Triclinic LiV8O13 from first principles

The starting structure is that of NaTi8O13 (R-3), with Ti replaced by V, and Na replaced by Li.

VASP relaxed the atoms and the lattice in PBE+U, with PBE PAW potentials (Li_sv, O, V_pv), a 520 eV cutoff, Gaussian smearing of 0.05 eV, U = 3.25 eV on V d and 4×4×4 k-points along the computed cell's own vectors. r2SCAN was run once at that geometry, with no U, from the same starting spins. The spins are collinear and spin–orbit coupling is left out, so no moment has an orbital part. An atom's moment is the part within a sphere round it, so the atoms' moments needn't add up to the cell's. In a test, such moments on V to Ni lay typically 0.2 to 0.4 μB from measured ordered moments. In a test, a search of spin orders like the one below ended with antiparallel spins for three in four known antiferromagnets, and with parallel ones for seven in eight ferromagnets.

Computing times, on virtual CPUs of a shared Intel Xeon server
Method | k-points | Work | Runs | Total CPU time
PBE+U (VASP) | 4×4×4 | 1 cell of 22 atoms, relaxed | 25 | 41 h
r2SCAN (VASP) | 4×4×4 | 1 cell of 22 atoms, fixed geometry | 1 | 3.4 h
A total includes any relaxation, mostly from another method's geometry, and further runs for band edges, spin states, other properties or references, whose cells and meshes can differ.

The PBE+U formation energy is against the pure elements, each relaxed by the same method but with no U on V. It includes the fitted corrections of Wang et al. (2021) that the Materials Project uses: −0.687 eV for each O and −1.700 eV for each V. In a test on known compounds, such values lay typically 0.05 eV per atom from measured enthalpies, and over 0.18 in one case of ten. It doesn't show whether the crystal is stable against other compounds.

The crystal is triclinic (P1). Its 22-atom cell in POSCAR format:
LiV8O13
1.0
3.9104 2.2465 4.7632
-3.9758 2.3293 4.7779
0.0391 -4.586 4.7755
Li O V
1 13 8
Direct
0.3976 0.5168 0.8327
0.0117 0.9909 0.985
0.1826 0.2343 0.5674
0.5775 0.1688 0.2278
0.2518 0.5623 0.1529
0.8396 0.7625 0.3974
0.4194 0.807 0.7492
0.752 0.4137 0.8165
0.3521 0.2095 0.9432
0.9563 0.3503 0.1788
0.1992 0.9751 0.3248
0.6463 0.8126 0.0258
0.0526 0.6416 0.7948
0.8178 0.0356 0.6369
0.6825 0.1288 0.9212
0.9281 0.6692 0.1245
0.1428 0.9361 0.6546
0.3313 0.8696 0.0505
0.0587 0.3205 0.8488
0.8609 0.0678 0.3134
0.2698 0.2724 0.2529
0.7469 0.7362 0.7114

Spin moments in μB, in the same order of atoms:
PBE+U: 0.00 0.04 −0.04 −0.05 −0.06 −0.06 −0.02 −0.04 0.00 −0.02 −0.03 −0.02 0.00 −0.02 1.92 1.90 1.92 1.91 1.93 1.91 1.14 1.88
r2SCAN: 0.00 0.06 −0.06 −0.06 −0.07 −0.09 −0.03 −0.05 0.01 −0.02 −0.03 −0.02 0.00 −0.01 1.87 1.85 1.89 1.88 1.90 1.88 1.30 1.80

Net spin moment of the 22-atom cell: PBE+U gives 15.00 μB, r2SCAN gives 15.00 μB
Formation energy: PBE+U gives −2.460 eV/atom
Volume: PBE+U gives 11.76 Å³ per atom

In PBE+U the state given has parallel spins, and a gap at the computed k-points. Its spins started with sizes of 3 μB on V. The crystal was first relaxed from a start with parallel spins, and two other patterns of signs were then tried at that geometry. The first state was taken further. The nearest other had antiparallel spins that cancel, and lay 7 meV per atom of V above it. So small a difference leaves the true order open. While the symmetry was kept, the lowest of these states had partly filled d levels and no gap. So it was relaxed again with no symmetry, which lets the d orbitals fill otherwise. That lowered it by 59 meV per atom, and gave the structure and values here. The orders weren't compared again. Any distortions of under 0.02 Å were then averaged out. The crystal started in the space group R-3 and ended in P1. That change may belong to this one state at 0 K, and need not be seen in a sample.